Orthorhombic Rb2Ni6O7 from first principles

The starting structure is that of K2Zn6O7 (P42nm), with Zn replaced by Ni, and K replaced by Rb.

VASP relaxed the atoms and the lattice in PBE+U, with PBE PAW potentials (O, Ni_pv, Rb_sv), a 520 eV cutoff, Gaussian smearing of 0.05 eV, U = 6.2 eV on Ni d and 2×2×6 k-points along the computed cell's own vectors. r2SCAN was run once at that geometry, with no U, from the same starting spins. The spins are collinear and spin–orbit coupling is left out, so no moment has an orbital part. An atom's moment is the part within a sphere round it, so the atoms' moments needn't add up to the cell's. In a test, such moments on V to Ni lay typically 0.2 to 0.4 μB from measured ordered moments. In a test, a search of spin orders like the one below ended with antiparallel spins for three in four known antiferromagnets, and with parallel ones for seven in eight ferromagnets.

Computing times, on virtual CPUs of a shared Intel Xeon server
Method | k-points | Work | Runs | Total CPU time
PBE+U (VASP) | 2×2×6 | 1 cell of 30 atoms, relaxed | 15 | 20 h
r2SCAN (VASP) | 2×2×6 | 1 cell of 30 atoms, fixed geometry | 1 | 4.3 h
A total includes any relaxation, mostly from another method's geometry, and further runs for band edges, spin states, other properties or references, whose cells and meshes can differ.

The atoms moved far, or the cell changed much in shape, as it relaxed. So its bonds may not be those of the starting structure. The PBE+U formation energy is against the pure elements, each relaxed by the same method but with no U on Ni. It includes the fitted corrections of Wang et al. (2021) that the Materials Project uses: −0.687 eV for each O and −2.541 eV for each Ni. In a test on known compounds, such values lay typically 0.05 eV per atom from measured enthalpies, and over 0.18 in one case of ten. It doesn't show whether the crystal is stable against other compounds.

The crystal is orthorhombic (Pnnm). Its 30-atom cell in POSCAR format:
Rb2Ni6O7
1.0
9.9842 0 0
0 9.869 0
0 0 3.9517
O Ni Rb
14 12 4
Direct
0.0506 0.3484 0.5009
0.1659 0.5443 0.0009
0.3341 0.0443 0.5009
0.8341 0.4557 0.0009
0.6889 0.3166 0.5009
0.5 0.5 0.0009
0.1889 0.1834 0.0009
0.3111 0.6834 0.5009
0.8111 0.8166 0.0009
0.9494 0.6516 0.5009
0.4494 0.8484 0.0009
0 0 0.5009
0.6659 0.9557 0.5009
0.5506 0.1516 0.0009
0.5936 0.1409 0.5009
0.0936 0.3591 0.0009
0.8559 0.863 0.5009
0.1368 0.5772 0.5009
0.6441 0.363 0.0009
0.9064 0.6409 0.0009
0.1441 0.137 0.5009
0.3632 0.0772 0.0009
0.3559 0.637 0.0009
0.4064 0.8591 0.5009
0.6368 0.9228 0.0009
0.8632 0.4228 0.5009
0.3718 0.3643 0.5009
0.8718 0.1357 0.0009
0.6282 0.6357 0.5009
0.1282 0.8643 0.0009

Spin moments in μB, in the same order of atoms:
PBE+U: 0.06 0.06 −0.06 −0.06 0.05 0.00 0.05 −0.05 −0.05 −0.06 −0.06 0.00 0.06 0.06 1.75 1.75 −1.77 1.76 1.77 −1.75 1.77 −1.76 −1.77 −1.75 1.76 −1.76 0.00 0.00 0.00 0.00
r2SCAN: 0.08 0.12 −0.12 −0.12 0.09 0.00 0.09 −0.09 −0.09 −0.08 −0.08 0.00 0.12 0.08 1.58 1.58 −1.60 1.61 1.61 −1.58 1.61 −1.61 −1.60 −1.58 1.61 −1.61 0.00 0.00 0.00 0.00

Property | Method and value
Net spin moment of the 30-atom cell | PBE+U gives 0.00 μB, r2SCAN gives 0.00 μB
Formation energy | PBE+U gives −1.118 eV/atom
Volume | PBE+U gives 12.98 Å³ per atom

In PBE+U the state given has antiparallel spins that cancel, and a gap at the computed k-points. Its spins started with sizes of 3 μB on Ni. The crystal was first relaxed from a start with parallel spins, and two other patterns of signs were then tried at that geometry. The lower lay 14 meV per atom of Ni below the first state, so it was relaxed in its turn and is the one given. The first had parallel spins, with a net moment of 24.00 μB for this cell. An order that wasn't tried may lie lower. The relaxation kept the symmetry of the atoms and their starting spins. Any distortions of under 0.02 Å were then averaged out. The crystal started in the space group P42nm and ended in Pnnm. That change may belong to this one state at 0 K, and need not be seen in a sample.